Relaxed structures: Pb2SnS2Se

Films of Pb2SnS2Se with (010) faces were cut to different thicknesses. Each has the bulk's composition, and bare surfaces. Indices refer to the conventional cell of the ordered crystal (Cm). On the hexagonal axes of the simpler crystal in which Sn and Pb aren't told apart, (010) is of the type {11-20}. The in-plane lattice was held at the bulk's, and all atoms relaxed.

The (010) surface of Pb2SnS2Se (Cm), 4.3 Å film, relaxed in PBE (VASP):
12
Lattice="10.446 -0.0008 0 -0.0331 7.4166 0 0 0 15.1299" pbc="T T F"
Pb 10.303 3.422 6.541
Pb 3.328 6.071 6.478
Sn 6.789 1.237 6.58
Se 8.595 5.841 6.672
S 1.747 0.893 6.965
S 5.242 3.465 6.987
S 5.225 7.173 8.142
S 1.73 4.602 8.165
Se 8.612 2.133 8.457
Sn 6.772 4.946 8.55
Pb 10.286 7.13 8.589
Pb 3.345 2.363 8.652

The (010) surface of Pb2SnS2Se (Cm), 6.4 Å film, relaxed in PBE (VASP):
18
Lattice="10.446 -0.0008 0 -0.0331 7.4166 0 0 0 17.2598" pbc="T T F"
Se 8.655 5.733 6.542
S 1.813 0.808 6.623
Sn 6.601 1.248 6.632
Pb 10.313 3.656 6.598
Pb 3.291 6.187 6.622
S 5.327 3.31 6.705
Se 8.561 2.218 8.63
Pb 3.343 2.256 8.63
S 1.701 4.744 8.63
Sn 6.88 4.71 8.63
S 5.144 7.216 8.63
Pb 10.351 7.179 8.63
S 1.813 0.808 10.637
Sn 6.601 1.248 10.628
S 5.327 3.31 10.554
Pb 3.291 6.187 10.637
Pb 10.313 3.656 10.662
Se 8.655 5.733 10.718

The (010) surface of Pb2SnS2Se (Cm), 8.5 Å film, relaxed in PBE (VASP):
24
Lattice="10.446 -0.0008 0 -0.0331 7.4166 0 0 0 19.3897" pbc="T T F"
Pb 10.354 3.515 6.43
Pb 3.284 6.092 6.407
Sn 6.705 1.24 6.464
Se 8.599 5.845 6.494
S 1.768 0.922 6.74
S 5.222 3.42 6.755
S 5.191 7.158 8.095
S 1.728 4.634 8.2
Se 8.621 2.186 8.299
Sn 6.809 4.847 8.357
Pb 10.308 7.146 8.434
Pb 3.385 2.273 8.519
Pb 3.368 5.981 10.871
Sn 6.825 1.139 11.033
Pb 10.324 3.438 10.956
Se 8.605 5.894 11.091
S 1.745 0.925 11.19
S 5.208 3.449 11.294
S 1.751 4.63 12.65
S 5.205 7.128 12.634
Se 8.615 2.136 12.895
Sn 6.689 4.948 12.926
Pb 3.301 2.383 12.982
Pb 10.338 7.224 12.959
